Relaxed structures: Sc5Pd4Al

Films of Sc5Pd4Al with (110) faces were cut to different thicknesses. Each has the bulk's composition, and bare surfaces. The in-plane lattice was held at the bulk's, and all atoms relaxed.

Sc5Pd4Al (P4/mmm), relaxed in PBEsol:
{"group": "P4/mmm", "cell": {"a": 3.286, "c": 16.449}, "sites": [["Al", "1d", 0.5, 0.5, 0.5], ["Pd", "2h", 0.5, 0.5, 0.099], ["Pd", "2h", 0.5, 0.5, 0.2982], ["Sc", "1a", 0, 0, 0], ["Sc", "2g", 0, 0, 0.1971], ["Sc", "2g", 0, 0, 0.3926]]}

The (110) surface of Sc5Pd4Al (P4/mmm), 4.6 Å film, relaxed in r2SCAN:
20
Lattice="16.5814 0 0 0 4.6877 0 0 0 15.3235" pbc="T T F"
Sc 6.483 2.344 6.416
Sc 10.098 2.344 6.416
Sc 0 2.344 6.485
Sc 3.26 2.344 6.505
Sc 13.321 2.344 6.505
Al 8.291 0 6.635
Pd 1.63 0 6.74
Pd 4.984 0 6.744
Pd 11.597 0 6.744
Pd 14.951 0 6.74
Pd 1.63 2.344 8.584
Pd 4.984 2.344 8.58
Pd 11.597 2.344 8.58
Pd 14.951 2.344 8.584
Al 8.291 2.344 8.689
Sc 0 0 8.838
Sc 3.26 0 8.819
Sc 13.321 0 8.819
Sc 6.483 0 8.907
Sc 10.098 0 8.907

The (110) surface of Sc5Pd4Al (P4/mmm), 4.6 Å film, relaxed in PBEsol:
20
Lattice="16.4492 0 0 0 4.647 0 0 0 15.3235" pbc="T T F"
Sc 6.411 2.324 6.423
Sc 10.038 2.324 6.423
Sc 0 2.324 6.477
Sc 3.224 2.324 6.494
Sc 13.225 2.324 6.494
Al 8.225 0 6.665
Pd 1.613 0 6.753
Pd 4.919 0 6.757
Pd 11.53 0 6.757
Pd 14.837 0 6.753
Pd 1.613 2.324 8.57
Pd 4.919 2.324 8.567
Pd 11.53 2.324 8.567
Pd 14.837 2.324 8.57
Al 8.225 2.324 8.659
Sc 0 0 8.847
Sc 3.224 0 8.829
Sc 13.225 0 8.829
Sc 6.411 0 8.901
Sc 10.038 0 8.901

The (110) surface of Sc5Pd4Al (P4/mmm), 7.0 Å film, relaxed in r2SCAN:
30
Lattice="16.5814 0 0 0 4.6877 0 0 0 17.647" pbc="T T F"
Al 8.291 0 6.414
Sc 6.54 2.344 6.414
Sc 10.041 2.344 6.414
Sc 0 2.344 6.535
Sc 3.282 2.344 6.523
Sc 13.299 2.344 6.523
Pd 1.655 0 6.722
Pd 4.998 0 6.681
Pd 11.583 0 6.681
Pd 14.927 0 6.722
Sc 0 0 8.824
Sc 3.324 0 8.824
Sc 6.549 0 8.824
Sc 10.033 0 8.824
Sc 13.258 0 8.824
Pd 1.682 2.344 8.824
Pd 5.053 2.344 8.824
Al 8.291 2.344 8.824
Pd 11.529 2.344 8.824
Pd 14.9 2.344 8.824
Pd 1.655 0 10.925
Pd 14.927 0 10.925
Pd 4.998 0 10.966
Pd 11.583 0 10.966
Sc 0 2.344 11.112
Sc 3.282 2.344 11.124
Sc 13.299 2.344 11.124
Al 8.291 0 11.233
Sc 6.54 2.344 11.233
Sc 10.041 2.344 11.233

The (110) surface of Sc5Pd4Al (P4/mmm), 7.0 Å film, relaxed in PBEsol:
30
Lattice="16.4492 0 0 0 4.647 0 0 0 17.647" pbc="T T F"
Al 8.225 0 6.433
Sc 6.48 2.324 6.431
Sc 9.97 2.324 6.431
Sc 0 2.324 6.548
Sc 3.254 2.324 6.535
Sc 13.195 2.324 6.535
Pd 1.641 0 6.735
Pd 4.953 0 6.697
Pd 11.496 0 6.697
Pd 14.808 0 6.735
Sc 0 0 8.824
Sc 3.297 0 8.824
Sc 6.5 0 8.824
Sc 9.95 0 8.824
Sc 13.152 0 8.824
Pd 1.67 2.324 8.824
Pd 5.001 2.324 8.824
Al 8.225 2.324 8.824
Pd 11.448 2.324 8.824
Pd 14.779 2.324 8.824
Pd 1.641 0 10.912
Pd 14.808 0 10.912
Pd 4.953 0 10.95
Pd 11.496 0 10.95
Sc 0 2.324 11.099
Sc 3.254 2.324 11.112
Sc 13.195 2.324 11.112
Al 8.225 0 11.214
Sc 6.48 2.324 11.216
Sc 9.97 2.324 11.216

The (110) surface of Sc5Pd4Al (P4/mmm), 9.3 Å film, relaxed in r2SCAN:
40
Lattice="16.5814 0 0 0 4.6877 0 0 0 19.9705" pbc="T T F"
Al 8.291 0 6.387
Sc 6.546 2.344 6.392
Sc 10.036 2.344 6.392
Sc 0 2.344 6.536
Sc 3.281 2.344 6.517
Sc 13.301 2.344 6.517
Pd 4.979 0 6.703
Pd 11.602 0 6.703
Pd 1.65 0 6.776
Pd 14.932 0 6.776
Sc 3.331 0 8.849
Sc 6.57 0 8.808
Sc 10.012 0 8.808
Sc 13.251 0 8.849
Pd 1.691 2.344 8.795
Pd 5.058 2.344 8.761
Al 8.291 2.344 8.763
Pd 11.523 2.344 8.761
Pd 14.89 2.344 8.795
Sc 0 0 8.864
Sc 0 2.344 11.107
Sc 3.331 2.344 11.121
Sc 13.251 2.344 11.121
Pd 1.691 0 11.176
Pd 5.058 0 11.209
Al 8.291 0 11.208
Pd 11.523 0 11.209
Pd 14.89 0 11.176
Sc 6.57 2.344 11.162
Sc 10.012 2.344 11.162
Pd 1.65 2.344 13.194
Pd 14.932 2.344 13.194
Pd 4.979 2.344 13.267
Pd 11.602 2.344 13.267
Sc 0 0 13.434
Sc 3.281 0 13.454
Sc 13.301 0 13.454
Sc 6.546 0 13.579
Sc 10.036 0 13.579
Al 8.291 2.344 13.583

The (110) surface of Sc5Pd4Al (P4/mmm), 9.3 Å film, relaxed in PBEsol:
40
Lattice="16.4492 0 0 0 4.647 0 0 0 19.9705" pbc="T T F"
Al 8.225 0 6.436
Sc 6.476 2.324 6.416
Sc 9.974 2.324 6.416
Sc 3.251 2.324 6.533
Sc 13.198 2.324 6.533
Sc 0 2.324 6.557
Pd 4.932 0 6.733
Pd 11.517 0 6.733
Pd 1.635 0 6.802
Pd 14.814 0 6.802
Sc 6.518 0 8.827
Sc 9.932 0 8.827
Pd 1.678 2.324 8.797
Pd 5.008 2.324 8.761
Al 8.225 2.324 8.755
Pd 11.441 2.324 8.761
Pd 14.771 2.324 8.797
Sc 0 0 8.88
Sc 3.302 0 8.865
Sc 13.147 0 8.865
Sc 0 2.324 11.09
Sc 3.302 2.324 11.105
Sc 6.518 2.324 11.143
Sc 9.932 2.324 11.143
Sc 13.147 2.324 11.105
Pd 1.678 0 11.173
Pd 5.008 0 11.209
Al 8.225 0 11.216
Pd 11.441 0 11.209
Pd 14.771 0 11.173
Pd 1.635 2.324 13.168
Pd 4.932 2.324 13.238
Pd 11.517 2.324 13.238
Pd 14.814 2.324 13.168
Sc 0 0 13.413
Sc 3.251 0 13.438
Sc 13.198 0 13.438
Al 8.225 2.324 13.535
Sc 6.476 0 13.554
Sc 9.974 0 13.554
